Relaxed structures from a DFT study of As on O's site in Y2O3 (Ia-3)

They can include metastable forms and reference structures, such as a clean host or a free molecule. Learned potentials proposed many of the starting structures, and made any amorphous part.

A periodic cell (AsO95Y64, charge +4, atomic moments summing to 0.7 μB), relaxed in r2SCAN:
160
Lattice="-10.6087 -10.6087 0 -10.6087 0 -10.6087 0 -10.6087 -10.6087" pbc="T T T"
O -12.119 -11.985 -20.168
O -14.88 -14.43 -19.84
O -17.283 -16.956 -19.724
Y -13.613 -15.912 -18.563
Y -12.979 -10.615 -18.611
Y -15.94 -13.272 -18.234
Y -10.616 -7.93 -18.228
O -17.292 -14.873 -17.397
O -14.559 -11.667 -17.409
O -16.888 -19.717 -17.325
O -14.888 -17.39 -17.294
O -11.73 -12.2 -17.317
O -9.159 -9.513 -17.321
O -19.715 -17.288 -16.953
O -14.421 -14.533 -16.955
O -12.042 -9.317 -16.943
Y -10.533 -10.797 -16.306
Y -18.361 -18.798 -16.082
Y -13.278 -18.227 -15.916
Y -15.905 -15.891 -15.902
Y -18.575 -13.594 -15.91
Y -13.353 -12.971 -15.944
O -14.473 -19.835 -14.862
O -17.391 -17.26 -14.873
O -9.174 -11.91 -14.851
O -14.467 -9.236 -14.896
O -12.088 -14.459 -14.837
O -11.669 -17.381 -14.543
O -16.956 -14.402 -14.528
O -14.894 -12.122 -14.543
O -6.848 -9.505 -14.471
O -11.564 -6.831 -14.539
O -14.545 -16.956 -14.408
O -19.846 -14.877 -14.42
O -9.213 -14.878 -14.422
O -11.997 -11.528 -14.318
Y -15.915 -18.544 -13.587
Y -10.543 -13.422 -13.547
As -10.9 -10.368 -13.524
Y -18.197 -15.86 -13.263
Y -13.924 -10.621 -13.262
Y -2.996 -10.606 -13.257
Y -12.94 -5.264 -13.28
Y -12.933 -15.924 -13.248
Y -8.118 -10.738 -13.177
Y -10.616 -18.559 -12.925
Y -15.947 -13.289 -12.884
Y -5.26 -13.302 -12.927
Y -10.588 -7.633 -12.81
O -11.993 -9.663 -12.296
O -11.999 -20.164 -12.095
O -9.235 -16.946 -12.097
O -14.536 -14.865 -12.087
O -6.628 -11.707 -12.074
O -17.293 -11.638 -12.091
O -9.204 -6.233 -12.053
O -11.642 -14.438 -11.969
O -20.185 -12.102 -11.962
O -14.873 -9.102 -11.977
O -4.285 -9.117 -11.984
O -6.358 -6.774 -11.99
O -11.663 -3.825 -11.979
O -9.499 -12.175 -11.928
O -9.16 -9.196 -11.862
O -12.115 -17.289 -11.651
O -6.778 -14.553 -11.653
O -3.802 -11.993 -11.656
O -17.412 -14.515 -11.632
O -14.463 -11.993 -11.625
O -12.092 -6.7 -11.64
Y -7.964 -18.226 -10.615
Y -10.618 -15.944 -10.586
Y -13.263 -13.612 -10.598
Y -18.578 -12.904 -10.603
Y -15.951 -10.616 -10.572
Y -5.272 -10.616 -10.586
Y -0.016 -10.592 -10.609
Y -13.314 -8.282 -10.562
Y -2.661 -8.287 -10.614
Y -7.924 -7.586 -10.601
Y -5.299 -5.296 -10.594
Y -13.272 -2.992 -10.607
Y -7.901 -12.997 -10.542
Y -10.514 -10.657 -10.469
Y -10.607 -5.239 -10.547
O -12.062 -11.972 -9.6
O -17.406 -9.227 -9.554
O -6.836 -9.242 -9.608
O -14.395 -6.69 -9.579
O -3.825 -6.679 -9.559
O -9.117 -14.554 -9.549
O -9.119 -3.912 -9.548
O -11.632 -9.115 -9.312
O -9.56 -17.419 -9.217
O -14.867 -14.415 -9.222
O -16.969 -12.096 -9.214
O -6.341 -12.101 -9.221
O -1.067 -9.112 -9.208
O -9.567 -6.801 -9.247
O -11.995 -14.871 -9.103
O -9.214 -11.676 -9.09
O -14.525 -9.555 -9.128
O -3.949 -9.558 -9.109
O -6.697 -6.352 -9.119
O -12 -4.261 -9.109
O -9.258 -1.011 -9.043
Y -10.62 -13.294 -8.279
Y -15.894 -7.935 -8.326
Y -5.313 -7.946 -8.297
Y -10.618 -2.682 -8.334
Y -8.287 -15.908 -7.96
Y -18.188 -10.622 -7.977
Y -12.924 -10.618 -7.955
Y -7.613 -10.596 -7.946
Y -8.298 -5.304 -7.945
Y -2.998 -5.315 -7.95
Y -10.618 -7.945 -7.617
Y -5.3 -2.668 -7.61
O -14.549 -11.646 -6.802
O -9.248 -9.557 -6.817
O -1.379 -6.381 -6.788
O -12.001 -6.339 -6.799
O -6.688 -4.263 -6.783
O -9.563 -14.423 -6.682
O -11.671 -12.107 -6.697
O -6.37 -9.111 -6.697
O -4.245 -6.827 -6.674
O -9.569 -3.775 -6.671
O -6.817 -11.986 -6.359
O -12.123 -9.229 -6.38
O -9.138 -6.669 -6.353
O -3.814 -3.931 -6.348
O -6.82 -1.368 -6.327
Y -5.357 -10.6 -5.35
Y -10.604 -15.881 -5.326
Y -13.261 -12.92 -5.305
Y -10.617 -10.611 -5.309
Y -7.982 -8.294 -5.303
Y -2.639 -7.649 -5.308
Y -10.629 -5.307 -5.325
Y -5.288 -5.315 -5.311
Y -7.926 -3.017 -5.316
Y -5.285 -0.023 -5.309
O -9.129 -11.986 -4.252
O -6.792 -6.682 -4.268
O -1.503 -3.937 -4.261
O -9.581 -9.115 -3.932
O -6.343 -3.818 -3.926
O -4.277 -1.489 -3.931
O -11.997 -11.655 -3.817
O -6.691 -9.565 -3.816
O -3.888 -6.37 -3.828
Y -10.613 -13.252 -2.985
Y -5.335 -7.927 -3.02
Y -8.313 -10.603 -2.648
Y -7.6 -5.325 -2.645
O -3.916 -4.283 -1.496
O -6.344 -6.806 -1.381
O -9.129 -9.225 -1.04
Y -5.309 -5.31 -0.003

A periodic cell (AsO95Y64, charge +3), relaxed in r2SCAN:
160
Lattice="-10.6087 -10.6087 0 -10.6087 0 -10.6087 0 -10.6087 -10.6087" pbc="T T T"
O -12.073 -12.018 -20.226
O -14.877 -14.434 -19.838
O -17.287 -16.955 -19.706
Y -13.044 -10.704 -18.68
Y -13.6 -15.92 -18.555
Y -10.736 -8.033 -18.251
Y -15.944 -13.284 -18.233
O -17.31 -14.905 -17.388
O -14.589 -11.7 -17.42
O -16.824 -19.78 -17.34
O -14.881 -17.411 -17.277
O -11.726 -12.189 -17.339
O -9.195 -9.504 -17.262
O -12.323 -9.371 -17.152
O -14.428 -14.545 -16.965
O -19.996 -17.483 -16.43
Y -10.742 -10.775 -16.102
Y -18.206 -18.893 -16.005
Y -13.25 -18.229 -15.901
Y -15.867 -15.882 -15.891
Y -10.611 -15.9 -15.903
Y -18.555 -13.601 -15.892
Y -13.322 -12.948 -15.907
As -10.343 -8.021 -15.342
O -14.437 -19.848 -14.853
O -17.346 -17.269 -14.891
O -9.149 -11.863 -14.892
O -14.43 -9.251 -14.868
O -12.111 -14.516 -14.849
O -11.64 -17.395 -14.524
O -16.973 -14.415 -14.522
O -14.877 -12.109 -14.523
O -11.988 -11.617 -14.471
O -6.75 -9.54 -14.451
O -11.458 -6.83 -14.475
O -14.516 -16.96 -14.397
O -19.892 -14.865 -14.443
O -9.229 -14.822 -14.397
Y -15.872 -18.542 -13.573
Y -10.623 -13.249 -13.6
Y -18.239 -15.901 -13.267
Y -13.607 -10.61 -13.261
Y -12.904 -15.911 -13.247
Y -8.233 -10.691 -13.209
Y -2.988 -10.616 -13.244
Y -12.952 -5.28 -13.192
Y -10.601 -18.567 -12.914
Y -15.915 -13.26 -12.902
Y -5.29 -13.287 -12.911
Y -10.609 -7.867 -12.563
O -11.987 -20.169 -12.113
O -14.529 -14.867 -12.094
O -17.282 -11.651 -12.081
O -6.681 -11.672 -12.128
O -11.97 -9.562 -12.085
O -9.228 -16.958 -12.048
O -11.629 -14.413 -11.965
O -20.158 -12.106 -11.964
O -9.541 -12.103 -11.991
O -14.858 -9.124 -11.979
O -4.274 -9.125 -11.992
O -6.353 -6.782 -11.997
O -9.212 -6.284 -12.01
O -11.661 -3.813 -11.961
O -17.421 -14.535 -11.656
O -9.081 -9.229 -11.733
O -12.093 -17.287 -11.635
O -6.782 -14.544 -11.64
O -14.406 -11.987 -11.647
O -3.824 -11.997 -11.638
O -12.118 -6.651 -11.586
Y -7.953 -18.239 -10.588
Y -15.912 -15.902 -10.613
Y -10.627 -15.927 -10.596
Y -13.264 -13.607 -10.604
Y -18.55 -12.912 -10.598
Y -7.942 -12.935 -10.605
Y -15.906 -10.62 -10.605
Y -10.605 -10.642 -10.59
Y -5.318 -10.609 -10.613
Y -13.282 -8.333 -10.575
Y -2.666 -8.294 -10.632
Y -7.912 -7.584 -10.572
Y -15.913 -5.319 -10.603
Y -13.269 -3.001 -10.592
Y -10.591 -5.239 -10.537
O -9.085 -14.548 -9.566
O -12.083 -11.991 -9.564
O -6.818 -9.236 -9.572
O -14.408 -6.692 -9.567
O -3.817 -6.686 -9.566
O -17.391 -9.232 -9.547
O -9.097 -3.91 -9.533
O -1.067 -9.126 -9.27
O -14.87 -14.423 -9.224
O -16.956 -12.097 -9.206
O -6.354 -12.111 -9.244
O -3.969 -9.566 -9.162
O -11.621 -9.124 -9.238
O -9.56 -6.795 -9.22
O -9.548 -17.408 -9.084
O -11.979 -14.877 -9.088
O -9.228 -11.667 -9.127
O -14.506 -9.582 -9.113
O -6.676 -6.344 -9.108
O -11.988 -4.253 -9.088
O -9.233 -1.007 -9.072
Y -10.616 -13.246 -8.315
Y -15.86 -7.955 -8.332
Y -5.314 -7.966 -8.305
Y -10.594 -2.663 -8.314
Y -8.271 -15.848 -8.04
Y -18.197 -10.63 -7.96
Y -3.016 -5.307 -7.968
Y -12.896 -10.613 -7.941
Y -7.62 -10.61 -7.949
Y -8.284 -5.303 -7.922
Y -10.599 -7.955 -7.598
Y -5.297 -2.667 -7.603
O -14.515 -11.665 -6.785
O -9.226 -9.565 -6.787
O -1.398 -6.37 -6.765
O -11.986 -6.349 -6.781
O -6.671 -4.259 -6.762
O -9.546 -14.469 -6.718
O -11.627 -12.141 -6.665
O -6.346 -9.126 -6.684
O -4.275 -6.815 -6.681
O -9.551 -3.784 -6.662
O -6.822 -12.003 -6.353
O -12.099 -9.242 -6.339
O -9.113 -6.67 -6.328
O -3.789 -3.937 -6.338
O -6.785 -1.375 -6.331
Y -10.741 -15.661 -5.365
Y -2.736 -7.697 -5.383
Y -13.269 -12.903 -5.293
Y -10.594 -10.606 -5.285
Y -5.326 -10.628 -5.304
Y -7.948 -8.294 -5.295
Y -5.29 -5.302 -5.28
Y -7.946 -2.983 -5.29
Y -5.247 -0.057 -5.297
O -9.113 -11.994 -4.238
O -6.773 -6.678 -4.239
O -1.563 -3.926 -4.196
O -9.552 -9.115 -3.916
O -6.342 -3.815 -3.911
O -4.257 -1.507 -3.911
O -11.983 -11.661 -3.798
O -6.676 -9.564 -3.804
O -3.838 -6.392 -3.825
Y -5.301 -7.966 -2.983
Y -10.607 -13.232 -2.945
Y -8.285 -10.603 -2.642
Y -7.62 -5.308 -2.635
O -3.924 -4.284 -1.492
O -6.351 -6.815 -1.359
O -9.107 -9.227 -1.031
Y -10.605 -10.608 -0.012

A periodic cell (AsO47Y32, charge +5), relaxed in r2SCAN:
80
Lattice="0 0 -10.6087 0 10.6087 0 10.6087 0 0" pbc="T T T"
Y 7.945 2.291 -10.562
Y 10.569 5.339 -10.58
Y 7.952 7.608 -10.604
Y 10.535 10.507 -10.583
Y 5.31 10.591 -10.596
Y 5.352 5.377 -10.516
Y 2.674 8.248 -10.532
Y 2.542 2.96 -10.383
O 6.782 3.923 -9.575
O 1.465 6.679 -9.575
O 9.115 9.23 -9.592
O 3.736 1.34 -9.547
O 9.61 1.455 -9.24
O 0.963 3.821 -9.188
O 3.887 4.225 -9.204
O 6.32 6.786 -9.233
O 4.251 9.118 -9.205
O 6.675 1.034 -9.13
O 9.206 6.351 -9.116
O 1.358 9.578 -9.099
Y 5.336 2.647 -8.341
Y 10.587 7.924 -8.312
Y 2.288 5.358 -7.975
Y 8.27 10.596 -7.987
Y 7.621 5.298 -7.946
Y 2.981 10.56 -7.932
Y 10.57 2.643 -7.58
Y 5.298 7.946 -7.614
O 9.217 4.241 -6.788
O 3.918 6.338 -6.816
O 6.675 9.564 -6.799
O 4.338 1.467 -6.709
O 6.303 3.813 -6.692
O 1.026 6.803 -6.697
O 9.53 9.081 -6.714
O 1.409 1.095 -6.613
O 9.1 1.334 -6.353
O 1.502 3.969 -6.387
O 6.793 6.682 -6.363
O 3.821 9.234 -6.317
Y 2.832 2.484 -5.607
Y 7.947 2.987 -5.37
Y 2.639 7.612 -5.36
Y 5.38 10.54 -5.386
Y 10.52 10.46 -5.445
Y 10.588 5.325 -5.328
Y 5.329 5.356 -5.318
Y 7.929 8.264 -5.311
O 6.745 1.361 -4.274
O 9.107 6.682 -4.265
O 1.458 9.265 -4.308
O 3.853 3.962 -4.224
O 9.591 3.74 -3.957
O 4.222 6.841 -3.924
O 6.34 9.112 -3.93
O 6.737 4.292 -3.846
O 1.343 6.397 -3.816
O 9.229 9.591 -3.844
O 3.621 1.316 -3.608
Y 5.544 2.686 -3.034
Y 10.54 7.954 -2.997
As 2.561 2.611 -2.763
Y 8.287 5.356 -2.664
Y 2.93 5.499 -2.681
Y 2.435 10.203 -2.635
Y 7.617 10.577 -2.646
Y 5.376 7.904 -2.309
Y 10.362 2.767 -2.228
O 3.792 3.308 -1.669
O 1.724 1.468 -1.553
O 9.264 1.031 -1.486
O 1.332 4.214 -1.461
O 6.676 6.29 -1.472
O 3.992 9.442 -1.468
O 6.364 1.526 -1.377
O 9.549 6.816 -1.378
O 1.08 9.087 -1.354
O 9.051 3.949 -1.038
O 3.818 6.601 -1.021
O 6.811 9.229 -1.046

A periodic cell (AsO47Y32, charge +5), relaxed in r2SCAN:
80
Lattice="0 0 -10.6087 0 10.6087 0 10.6087 0 0" pbc="T T T"
Y 10.605 5.37 -10.606
O 3.8 1.367 -9.618
O 6.794 3.908 -9.618
O 1.522 6.7 -9.604
O 9.111 9.2 -9.636
O 6.33 6.792 -9.275
O 4.268 9.117 -9.26
O 6.679 1.003 -9.182
O 1.098 3.849 -9.15
O 3.926 4.265 -9.169
O 9.511 1.421 -9.146
O 9.231 6.341 -9.127
O 1.365 9.581 -9.101
Y 5.322 2.647 -8.409
Y 0 7.931 -8.391
Y 2.395 5.423 -8.108
Y 8.204 10.451 -8.136
Y 7.578 5.307 -8.022
Y 3.031 10.572 -8.01
Y 10.571 2.674 -7.78
Y 5.297 7.937 -7.656
O 4.417 1.414 -6.788
O 9.187 4.193 -6.848
O 3.923 6.327 -6.811
O 1.052 6.761 -6.751
O 9.514 9.07 -6.788
O 6.682 9.543 -6.823
O 1.445 1.098 -6.659
O 6.254 3.825 -6.732
O 6.815 6.677 -6.389
O 3.79 9.203 -6.378
O 9.569 1.634 -5.797
O 1.087 3.619 -5.822
Y 3.037 2.315 -5.482
Y 0.124 10.221 -5.501
Y 7.733 3.03 -5.368
Y 10.464 5.544 -5.412
Y 5.326 5.373 -5.313
Y 2.694 7.581 -5.315
Y 7.902 8.282 -5.317
Y 5.314 10.507 -5.325
As 0.191 2.457 -4.818
O 6.762 1.36 -4.338
O 3.85 3.955 -4.328
O 9.042 6.66 -4.228
O 1.558 9.242 -4.236
O 9.719 3.623 -3.993
O 3.813 1.081 -3.893
O 1.309 6.34 -3.885
O 4.245 6.8 -3.941
O 6.372 9.099 -3.941
O 9.311 9.565 -3.911
O 6.748 4.236 -3.839
Y 5.305 2.651 -2.994
Y 0.003 7.943 -2.954
Y 2.966 5.316 -2.682
Y 7.646 10.597 -2.696
Y 8.251 5.343 -2.596
Y 2.406 10.509 -2.597
Y 5.316 7.938 -2.337
Y 10.559 2.705 -1.988
O 9.236 1.034 -1.455
O 6.683 6.333 -1.533
O 3.947 9.545 -1.529
O 6.352 1.476 -1.439
O 4.244 3.81 -1.433
O 1.367 4.281 -1.44
O 9.558 6.787 -1.382
O 1.072 9.103 -1.373
O 1.495 1.371 -1.158
O 3.807 6.673 -1.078
O 6.813 9.228 -1.091
O 9.106 3.94 -1.006
Y 5.31 10.591 -0.054
Y 7.889 2.272 -0.02
Y 2.708 2.997 -0.034
Y 5.3 5.302 -0.05
Y 7.922 7.601 -0.037
Y 2.697 8.286 -0.022
Y 0.021 10.551 -0.022

A periodic cell (AsO47Y32, charge +5), relaxed in HSE06:
80
Lattice="0 0 -10.6087 0 10.6087 0 10.6087 0 0" pbc="T T T"
Y 5.313 0.016 -10.558
Y 7.889 2.364 -10.579
Y 0.018 5.335 -10.538
Y 2.827 8.211 -10.462
Y 0.061 0.106 -10.362
O 3.795 1.378 -9.6
O 6.833 3.936 -9.583
O 1.513 6.702 -9.563
O 9.173 9.301 -9.561
O 9.534 1.559 -9.254
O 1.075 3.801 -9.245
O 6.383 6.808 -9.246
O 4.301 9.113 -9.203
O 1.435 9.565 -9.164
O 6.684 1.067 -9.14
O 3.953 4.274 -9.144
O 9.243 6.383 -9.126
Y 5.343 2.703 -8.337
Y 0.007 7.916 -8.326
Y 3.06 0.009 -7.974
Y 8.243 0.012 -7.972
Y 2.352 5.32 -7.973
Y 7.64 5.313 -7.969
Y 0.013 2.708 -7.615
Y 5.337 7.928 -7.62
O 4.334 1.503 -6.761
O 9.246 4.242 -6.805
O 3.953 6.356 -6.798
O 6.686 9.559 -6.801
O 1.455 1.083 -6.734
O 6.375 3.819 -6.698
O 1.071 6.827 -6.699
O 9.535 9.06 -6.696
O 9.193 1.315 -6.351
O 1.522 3.94 -6.383
O 6.83 6.695 -6.364
O 3.811 9.247 -6.364
Y 0.081 10.46 -5.634
Y 2.886 2.449 -5.52
Y 0.026 5.306 -5.385
Y 7.886 8.255 -5.356
Y 5.311 10.601 -5.381
Y 7.974 2.971 -5.323
Y 5.361 5.329 -5.32
Y 2.707 7.603 -5.335
O 6.717 1.385 -4.283
O 3.872 3.962 -4.298
O 9.13 6.714 -4.265
O 1.466 9.31 -4.213
O 9.677 3.782 -3.956
O 3.803 1.138 -3.906
O 1.422 6.311 -3.86
O 4.287 6.806 -3.932
O 6.334 9.121 -3.946
O 6.742 4.253 -3.835
O 9.258 9.679 -3.66
Y 0.022 7.712 -3.052
Y 5.315 2.731 -3.023
As 10.361 0.119 -2.78
Y 7.323 0.002 -2.658
Y 3.064 5.328 -2.67
Y 8.277 5.313 -2.662
Y 2.554 10.59 -2.649
Y 5.323 7.893 -2.304
Y 0.041 2.962 -2.226
O 9.265 0.911 -1.66
O 0.473 9.547 -1.695
O 1.418 4.377 -1.463
O 6.733 6.362 -1.503
O 6.332 1.499 -1.383
O 4.287 3.842 -1.405
O 9.626 6.772 -1.386
O 3.856 9.501 -1.44
O 1.479 1.432 -1.267
O 9.146 3.899 -1.054
O 3.859 6.687 -1.032
O 6.726 9.232 -1.04
Y 2.713 3.041 -0.011
Y 5.353 5.313 -0.009
Y 7.98 7.648 -0.01

A periodic cell (AsO47Y32, charge +4, net moment 1 μB), relaxed in HSE06:
80
Lattice="0 0 -10.6087 0 10.6087 0 10.6087 0 0" pbc="T T T"
Y 7.911 2.356 -10.584
Y 2.716 8.247 -10.561
Y 5.314 10.607 -10.564
Y 0.015 5.356 -10.538
Y 0.102 10.585 -10.475
O 3.799 1.383 -9.609
O 6.83 3.931 -9.584
O 9.166 9.26 -9.6
O 1.506 6.697 -9.542
O 9.576 1.505 -9.308
O 1.069 3.816 -9.246
O 6.367 6.8 -9.238
O 4.269 9.134 -9.221
O 6.695 1.077 -9.144
O 3.943 4.267 -9.14
O 9.233 6.364 -9.116
O 1.383 9.591 -9.043
Y 5.338 2.698 -8.339
Y 0.002 7.908 -8.323
Y 3.052 0.008 -7.987
Y 2.345 5.324 -7.966
Y 7.626 5.312 -7.963
Y 8.256 10.607 -8.018
Y 0.008 2.703 -7.639
Y 5.308 7.944 -7.641
O 4.324 1.513 -6.751
O 9.239 4.245 -6.799
O 3.943 6.362 -6.792
O 6.669 9.569 -6.818
O 1.451 1.113 -6.742
O 6.373 3.817 -6.696
O 1.066 6.833 -6.686
O 9.505 9.049 -6.729
O 9.177 1.315 -6.394
O 1.503 3.952 -6.37
O 6.818 6.7 -6.363
O 3.798 9.251 -6.364
Y 0.081 10.453 -5.704
Y 2.86 2.433 -5.497
Y 0.009 5.344 -5.36
Y 7.889 8.262 -5.359
Y 5.289 10.6 -5.371
Y 7.973 2.975 -5.319
Y 5.351 5.331 -5.321
Y 2.696 7.613 -5.332
O 6.7 1.392 -4.288
O 3.859 3.968 -4.295
O 1.431 9.326 -4.251
O 9.146 6.764 -4.237
O 6.337 9.12 -3.953
O 3.764 1.122 -3.889
O 9.658 3.825 -3.943
O 4.285 6.816 -3.936
O 6.73 4.257 -3.835
O 1.414 6.35 -3.832
O 9.239 9.72 -3.715
Y 5.289 2.72 -3.021
As 10.324 0.249 -2.917
Y 0.095 7.808 -2.945
Y 7.307 0.007 -2.662
Y 3.06 5.347 -2.667
Y 8.282 5.349 -2.673
Y 2.49 10.503 -2.585
Y 5.328 7.905 -2.301
Y 0.031 2.995 -2.22
O 9.241 0.958 -1.714
O 1.419 4.392 -1.457
O 6.714 6.352 -1.498
O 3.988 9.544 -1.477
O 6.34 1.512 -1.383
O 4.269 3.843 -1.4
O 9.586 6.777 -1.375
O 1.449 1.431 -1.268
O 1.12 9.064 -1.313
O 9.142 3.921 -1.048
O 3.852 6.696 -1.044
O 6.773 9.23 -1.04
Y 2.697 3.034 -0.008
Y 5.331 5.32 -0.006
Y 7.966 7.624 -0.005

A periodic cell (AsO47Y32, charge +3), relaxed in HSE06:
80
Lattice="0 0 -10.6087 0 10.6087 0 10.6087 0 0" pbc="T T T"
Y 5.323 0.004 -10.569
Y 0.027 5.356 -10.554
Y 0.109 10.51 -10.562
Y 2.779 8.195 -10.519
O 3.808 1.387 -9.6
O 6.845 3.925 -9.584
O 9.171 9.235 -9.614
O 1.522 6.671 -9.516
O 9.608 1.471 -9.339
O 6.712 1.08 -9.154
O 1.072 3.814 -9.246
O 6.359 6.795 -9.234
O 4.312 9.162 -9.191
O 3.949 4.258 -9.137
O 9.241 6.36 -9.116
O 1.392 9.583 -9.059
Y 5.348 2.69 -8.341
Y 0.017 7.915 -8.32
Y 3.036 0.011 -7.988
Y 8.277 -0.001 -8.041
Y 2.347 5.308 -7.953
Y 7.628 5.314 -7.962
Y -0.001 2.696 -7.651
Y 5.319 7.952 -7.622
O 9.238 4.256 -6.799
O 3.944 6.364 -6.789
O 6.676 9.584 -6.819
O 1.43 1.114 -6.734
O 4.304 1.527 -6.745
O 6.369 3.826 -6.695
O 1.067 6.828 -6.681
O 9.518 9.068 -6.738
O 9.147 1.346 -6.431
O 1.493 3.947 -6.36
O 6.826 6.707 -6.353
O 3.792 9.252 -6.362
Y 0.029 10.499 -5.635
Y 2.83 2.416 -5.476
Y 5.276 -0.001 -5.374
Y 7.968 2.984 -5.322
Y 5.348 5.339 -5.314
Y 0.004 5.359 -5.347
Y 2.68 7.62 -5.324
Y 7.909 8.297 -5.344
O 6.674 1.411 -4.304
O 3.842 3.971 -4.297
O 1.432 9.311 -4.254
O 9.149 6.78 -4.234
O 6.31 9.131 -3.96
O 3.751 1.107 -3.876
O 9.636 3.85 -3.946
O 4.277 6.82 -3.931
O 9.151 9.791 -3.862
O 6.721 4.267 -3.829
O 1.403 6.37 -3.819
Y 5.27 2.718 -3.025
Y 0.104 7.874 -2.907
As 10.29 0.187 -2.843
Y 7.307 0.032 -2.682
Y 3.042 5.351 -2.661
Y 8.297 5.365 -2.677
Y 2.464 10.462 -2.558
Y 5.342 7.909 -2.303
Y 10.607 2.946 -2.248
O 9.152 1.119 -1.755
O 1.411 4.36 -1.468
O 6.721 6.348 -1.494
O 4.033 9.547 -1.478
O 6.311 1.522 -1.388
O 4.259 3.837 -1.401
O 9.582 6.796 -1.367
O 1.299 8.888 -1.265
O 1.451 1.395 -1.226
O 9.147 3.951 -1.046
O 3.888 6.669 -1.046
O 6.803 9.238 -1.048
Y 7.94 2.341 -0.006
Y 2.685 3.02 -0.015
Y 5.344 5.296 -0.011
Y 7.966 7.617 -0.004

A periodic cell (AsO47Y32, charge +2, net moment 1 μB), relaxed in HSE06:
80
Lattice="0 0 -10.6087 0 10.6087 0 10.6087 0 0" pbc="T T T"
Y 7.912 2.266 -10.553
Y 2.694 3.005 -10.601
Y 0.01 5.345 -10.561
Y 2.671 8.284 -10.597
Y 10.604 10.546 -10.566
O 3.811 1.368 -9.57
O 6.798 3.912 -9.553
O 1.477 6.716 -9.584
O 9.12 9.209 -9.561
O 1.044 3.795 -9.266
O 9.587 1.474 -9.199
O 3.955 4.255 -9.16
O 6.362 6.782 -9.241
O 4.26 9.115 -9.23
O 6.679 1.017 -9.122
O 9.231 6.344 -9.103
O 1.379 9.569 -9.077
Y 5.32 2.651 -8.353
Y 10.607 7.928 -8.322
Y 7.623 5.298 -7.964
Y 2.4 5.369 -8.037
Y 3.019 10.582 -7.956
Y 8.267 10.57 -7.975
Y 0.045 2.66 -7.597
Y 5.325 7.953 -7.628
O 9.243 4.229 -6.751
O 3.961 6.376 -6.79
O 6.678 9.542 -6.769
O 4.352 1.464 -6.736
O 6.318 3.803 -6.694
O 1.066 6.836 -6.683
O 9.504 9.021 -6.711
O 1.427 1.042 -6.636
O 1.702 4.025 -6.542
O 9.084 1.295 -6.357
O 6.811 6.664 -6.365
O 3.819 9.225 -6.354
Y 2.897 2.462 -5.507
Y 7.835 2.944 -5.373
Y 0.098 5.345 -5.393
Y 10.559 10.346 -5.427
Y 5.338 5.346 -5.293
Y 2.698 7.614 -5.303
Y 7.918 8.236 -5.283
Y 5.296 10.561 -5.296
As 0.177 2.446 -4.588
O 6.741 1.359 -4.26
O 3.885 3.964 -4.266
O 9.151 6.591 -4.266
O 1.499 9.274 -4.237
O 3.785 1.108 -3.867
O 4.273 6.802 -3.915
O 6.349 9.105 -3.913
O 9.611 3.618 -3.808
O 6.747 4.226 -3.833
O 1.398 6.345 -3.838
O 9.236 9.492 -3.834
Y 5.3 2.648 -2.988
Y 0.009 7.914 -2.976
Y 7.625 10.598 -2.655
Y 3.002 5.299 -2.646
Y 8.288 5.312 -2.616
Y 2.371 10.531 -2.591
Y 5.321 7.939 -2.299
Y 10.545 2.67 -1.898
O 6.705 6.336 -1.514
O 3.931 9.557 -1.504
O 9.198 1.002 -1.391
O 6.338 1.474 -1.381
O 4.269 3.816 -1.393
O 1.382 4.287 -1.437
O 9.558 6.788 -1.377
O 1.069 9.089 -1.361
O 1.505 1.35 -1.092
O 9.071 3.951 -0.955
O 3.829 6.681 -1.039
O 6.798 9.221 -1.049
Y 5.33 5.298 -0.017
Y 7.953 7.609 0
Y 5.312 10.592 -0.003

A periodic cell (AsO47Y32, charge +1), relaxed in HSE06:
80
Lattice="0 0 -10.6087 0 10.6087 0 10.6087 0 0" pbc="T T T"
Y 7.917 2.271 -10.557
Y 2.696 3.013 -10.575
Y 2.662 8.29 -10.604
Y 10.605 10.553 -10.569
Y 0.01 5.356 -10.541
O 3.811 1.372 -9.555
O 1.483 6.722 -9.568
O 9.142 9.186 -9.59
O 6.8 3.911 -9.536
O 9.593 1.477 -9.243
O 1.037 3.796 -9.248
O 6.364 6.775 -9.233
O 4.258 9.109 -9.236
O 6.656 1.02 -9.147
O 3.962 4.259 -9.138
O 9.231 6.351 -9.085
O 1.383 9.563 -9.084
Y 5.332 2.649 -8.32
Y 0.002 7.934 -8.297
Y 2.387 5.363 -8.015
Y 8.222 10.537 -8.019
Y 7.634 5.285 -7.941
Y 3.013 10.586 -7.945
Y 0.018 2.628 -7.575
Y 5.311 7.938 -7.625
O 3.958 6.364 -6.775
O 6.655 9.519 -6.779
O 1.418 1.022 -6.675
O 4.34 1.46 -6.724
O 6.365 3.782 -6.667
O 9.262 4.237 -6.74
O 1.069 6.817 -6.666
O 9.49 9.027 -6.713
O 8.953 1.262 -6.522
O 1.694 4.006 -6.538
O 6.809 6.656 -6.362
O 3.818 9.221 -6.35
Y 2.861 2.469 -5.472
Y 10.482 10.45 -5.436
Y 7.951 2.901 -5.34
Y 0.118 5.288 -5.338
Y 5.361 5.323 -5.284
Y 2.685 7.622 -5.296
Y 7.922 8.235 -5.288
Y 5.303 10.57 -5.298
As 0.227 2.438 -4.48
O 3.899 3.962 -4.264
O 9.155 6.609 -4.267
O 1.466 9.31 -4.262
O 6.765 1.35 -4.248
O 3.818 1.095 -3.86
O 4.276 6.796 -3.911
O 6.345 9.101 -3.911
O 9.633 3.719 -3.757
O 6.754 4.222 -3.816
O 1.409 6.366 -3.815
O 9.21 9.501 -3.838
Y 5.317 2.649 -2.995
Y 0.003 7.938 -2.995
Y 3.003 5.29 -2.641
Y 8.308 5.308 -2.621
Y 2.349 10.562 -2.611
Y 7.629 10.6 -2.646
Y 5.316 7.939 -2.298
Y 10.569 2.7 -1.871
O 6.703 6.337 -1.51
O 3.916 9.562 -1.517
O 9.197 1.01 -1.395
O 6.336 1.475 -1.383
O 4.277 3.811 -1.384
O 1.402 4.321 -1.388
O 9.565 6.8 -1.375
O 1.068 9.101 -1.377
O 1.518 1.359 -1.061
O 3.83 6.679 -1.031
O 6.789 9.22 -1.036
O 9.063 3.974 -0.925
Y 5.336 5.294 -0.008
Y 7.956 7.6 0
Y 5.291 10.603 -0.013
